Relaxed structures: Cd3Zn5Se8

One point defect at a time was put into Cd3Zn5Se8: Cd vacancy (site 1 of 3); Cd vacancy (site 3 of 3); H interstitial. The perfect cell has 32 atoms. Its lattice was held, and the atoms relaxed.

Cd3Zn5Se8 (Pmm2), relaxed in r2SCAN:
{"group": "Pmm2", "cell": {"a": 4.109, "b": 4.109, "c": 23.584}, "sites": [["Cd", "1a", 0, 0, 0.2443], ["Cd", "1d", 0.5, 0.5, 0.3836], ["Cd", "1d", 0.5, 0.5, 0.8721], ["Se", "1b", 0, 0.5, 0.1743], ["Se", "1b", 0, 0.5, 0.4536], ["Se", "1b", 0, 0.5, 0.6861], ["Se", "1b", 0, 0.5, 0.9421], ["Se", "1c", 0.5, 0, 0.0582], ["Se", "1c", 0.5, 0, 0.3139], ["Se", "1c", 0.5, 0, 0.5697], ["Se", "1c", 0.5, 0, 0.8022], ["Zn", "1a", 0, 0, 0.5114], ["Zn", "1a", 0, 0, 0.7443], ["Zn", "1a", 0, 0, 0.9999], ["Zn", "1d", 0.5, 0.5, 0.1164], ["Zn", "1d", 0.5, 0.5, 0.6279]]}

Cd3Zn5Se8 (Pmm2), relaxed in PBEsol:
{"group": "Pmm2", "cell": {"a": 4.084, "b": 4.084, "c": 23.394}, "sites": [["Cd", "1b", 0, 0.5, 0.3833], ["Cd", "1b", 0, 0.5, 0.8722], ["Cd", "1c", 0.5, 0, 0.2444], ["Se", "1a", 0, 0, 0.0583], ["Se", "1a", 0, 0, 0.3139], ["Se", "1a", 0, 0, 0.5695], ["Se", "1a", 0, 0, 0.8024], ["Se", "1d", 0.5, 0.5, 0.1746], ["Se", "1d", 0.5, 0.5, 0.4531], ["Se", "1d", 0.5, 0.5, 0.6861], ["Se", "1d", 0.5, 0.5, 0.942], ["Zn", "1b", 0, 0.5, 0.1167], ["Zn", "1b", 0, 0.5, 0.6278], ["Zn", "1c", 0.5, 0, 0.5111], ["Zn", "1c", 0.5, 0, 0.7445], ["Zn", "1c", 0.5, 0, 0.9999]]}

A neutral Cd vacancy (site 1 of 3) in Cd3Zn5Se8 (Pmm2), 32-atom cell, relaxed in r2SCAN:
31
Lattice="-4.1094 4.1094 0 -4.1094 -4.1094 0 4.1094 0 23.5844" pbc="T T T"
Zn -4.109 0 0.096
Zn 0 0 0.112
Se -6.155 0 1.474
Se -2.063 0 1.474
Zn -2.055 -2.055 2.92
Zn -2.055 2.055 2.92
Se -4.109 -2.162 4.238
Se -4.109 2.162 4.238
Cd -4.109 0 5.809
Se -6.339 0 7.246
Se -1.88 0 7.246
Cd -2.055 -2.055 8.87
Cd -2.055 2.055 8.87
Se -4.109 -2.046 10.592
Se -4.109 2.046 10.592
Zn -4.109 0 11.968
Zn 0 0 11.95
Se -2.051 0 13.373
Se 2.051 0 13.373
Zn -2.055 -2.055 14.757
Zn -2.055 2.055 14.757
Se 0 -2.055 16.161
Se 0 2.055 16.161
Zn -4.109 0 17.552
Zn 0 0 17.551
Se -2.054 0 18.944
Se 2.054 0 18.944
Cd -2.055 -2.055 20.616
Cd -2.055 2.055 20.616
Se 0 -2.058 22.29
Se 0 2.058 22.29

A neutral Cd vacancy (site 1 of 3) in Cd3Zn5Se8 (Pmm2), 32-atom cell, relaxed in PBEsol:
31
Lattice="-4.0842 4.0842 0 -4.0842 -4.0842 0 4.0842 0 23.3943" pbc="T T T"
Zn -4.084 0 0.116
Zn 0 0 0.141
Se -6.113 0 1.5
Se -2.055 0 1.5
Zn -2.042 -2.042 2.94
Zn -2.042 2.042 2.94
Se -4.084 -2.189 4.262
Se -4.084 2.189 4.262
Cd -4.084 0 5.768
Se -6.346 0 7.14
Se -1.822 0 7.14
Cd -2.042 -2.042 8.754
Cd -2.042 2.042 8.754
Se -4.084 -2.031 10.462
Se -4.084 2.031 10.462
Zn -4.084 0 11.841
Zn 0 0 11.816
Se -2.037 0 13.238
Se 2.037 0 13.238
Zn -2.042 -2.042 14.623
Zn -2.042 2.042 14.623
Se 0 -2.043 16.024
Se 0 2.043 16.024
Zn -4.084 0 17.416
Zn 0 0 17.413
Se -2.041 0 18.804
Se 2.041 0 18.804
Cd -2.042 -2.042 20.466
Cd -2.042 2.042 20.466
Se 0 -2.048 22.128
Se 0 2.048 22.128

A neutral Cd vacancy (site 3 of 3) in Cd3Zn5Se8 (Pmm2), 32-atom cell, relaxed in r2SCAN:
31
Lattice="-4.1094 4.1094 0 -4.1094 -4.1094 0 4.1094 0 23.5844" pbc="T T T"
Se -6.164 0.01 1.278
Se -2.055 -0.01 1.278
Zn -2.055 2.055 2.637
Zn -2.055 -2.055 2.654
Se -4.113 -2.055 4.047
Se -4.106 2.055 4.047
Cd -4.109 0 5.714
Cd 0 0 5.714
Se -6.164 0.001 7.383
Se -2.055 -0.001 7.383
Cd -2.055 -2.055 9.049
Cd -2.055 2.055 9.047
Se -4.11 -2.055 10.722
Se -4.108 2.055 10.722
Zn -4.109 0 12.111
Zn 0 0 12.111
Se -2.055 -0.003 13.499
Se 2.055 0.003 13.499
Zn -2.055 -2.055 14.916
Zn -2.055 2.055 14.899
Se 0.01 -2.055 16.272
Se -0.01 2.055 16.272
Zn -4.109 0 17.718
Zn 0 0 17.718
Se -2.055 -0.122 19.037
Se 2.055 0.122 19.037
Cd -2.055 2.055 20.568
Se -0.122 -2.055 22.097
Se 0.122 2.055 22.097
Zn -4.109 0 23.417
Zn 0 0 23.417

A neutral Cd vacancy (site 3 of 3) in Cd3Zn5Se8 (Pmm2), 32-atom cell, relaxed in PBEsol:
31
Lattice="-4.0842 4.0842 0 -4.0842 -4.0842 0 4.0842 0 23.3943" pbc="T T T"
Se -6.126 0.013 1.244
Se -2.042 -0.013 1.244
Zn -2.042 -2.042 2.623
Zn -2.042 2.042 2.598
Se -4.09 -2.042 4.006
Se -4.079 2.042 4.006
Cd -4.084 0 5.662
Cd 0 0 5.662
Se -6.126 0.001 7.317
Se -2.042 -0.001 7.317
Cd -2.042 -2.042 8.971
Cd -2.042 2.042 8.967
Se -4.086 -2.042 10.631
Se -4.083 2.042 10.631
Zn -4.084 0 12.016
Zn 0 0 12.016
Se -2.042 -0.005 13.402
Se 2.042 0.005 13.402
Zn -2.042 -2.042 14.819
Zn -2.042 2.042 14.794
Se 0.013 -2.042 16.17
Se -0.013 2.042 16.17
Zn -4.084 0 17.608
Zn 0 0 17.608
Se -2.042 -0.157 18.93
Se 2.042 0.157 18.93
Cd -2.042 2.042 20.4
Se -0.154 -2.042 21.878
Se 0.154 2.042 21.878
Zn -4.084 0 23.2
Zn 0 0 23.2

A neutral H interstitial in Cd3Zn5Se8 (Pmm2), 32-atom cell, spin-polarized, relaxed in r2SCAN:
33
Lattice="-4.1094 4.1094 0 -4.1094 -4.1094 0 4.1094 0 23.5844" pbc="T T T"
Se -6.119 0.013 1.369
Se -2.009 0.013 1.368
Zn -2.009 -2.04 2.735
Zn -2.009 2.066 2.735
Se -4.064 -2.041 4.098
Se -4.064 2.068 4.098
Cd -4.066 0.013 5.741
Cd 0.047 0.013 5.741
Se -6.119 0.013 7.384
Se -2.009 0.013 7.38
Cd -2.009 -2.039 9.019
Cd -2.009 2.066 9.019
Se -4.064 -2.041 10.667
Se -4.064 2.068 10.667
Zn -4.072 0.013 12.025
Zn 0.053 0.013 12.025
Se -2.009 0.013 13.385
Se 2.1 0.013 13.408
Zn -2.009 -2.026 14.762
Zn -2.009 2.052 14.762
Se 0.046 -2.041 16.132
Se 0.046 2.068 16.132
Zn -4.133 0.013 17.502
Zn 0.115 0.013 17.502
Se -2.009 0.013 18.748
Se 2.1 0.013 18.964
Cd -2.009 -1.949 20.562
Cd -2.009 1.976 20.562
H -2.009 0.013 21.385
Se 0.046 -2.041 22.23
Se 0.046 2.068 22.23
Zn -4.062 0.013 23.579
Zn 0.044 0.013 23.579

A neutral H interstitial in Cd3Zn5Se8 (Pmm2), 32-atom cell, spin-polarized, relaxed in PBEsol:
33
Lattice="-4.0842 4.0842 0 -4.0842 -4.0842 0 4.0842 0 23.3943" pbc="T T T"
Se -6.081 0.013 1.358
Se -1.997 0.013 1.357
Zn -1.997 -2.027 2.719
Zn -1.997 2.054 2.719
Se -4.039 -2.029 4.071
Se -4.039 2.055 4.071
Cd -4.042 0.013 5.699
Cd 0.048 0.013 5.699
Se -6.081 0.013 7.325
Se -1.997 0.013 7.318
Cd -1.997 -2.025 8.94
Cd -1.997 2.051 8.94
Se -4.039 -2.029 10.572
Se -4.039 2.055 10.572
Zn -4.051 0.013 11.921
Zn 0.057 0.013 11.921
Se -1.997 0.013 13.266
Se 2.087 0.013 13.303
Zn -1.997 -2.006 14.643
Zn -1.997 2.033 14.643
Se 0.045 -2.029 16.006
Se 0.045 2.055 16.006
Zn -4.136 0.013 17.367
Zn 0.142 0.013 17.367
Se -1.997 0.013 18.552
Se 2.087 0.013 18.858
Cd -1.997 -1.88 20.398
Cd -1.997 1.906 20.398
H -1.997 0.013 21.232
Se 0.045 -2.029 22.044
Se 0.045 2.055 22.044
Zn -4.039 0.013 23.385
Zn 0.045 0.013 23.385
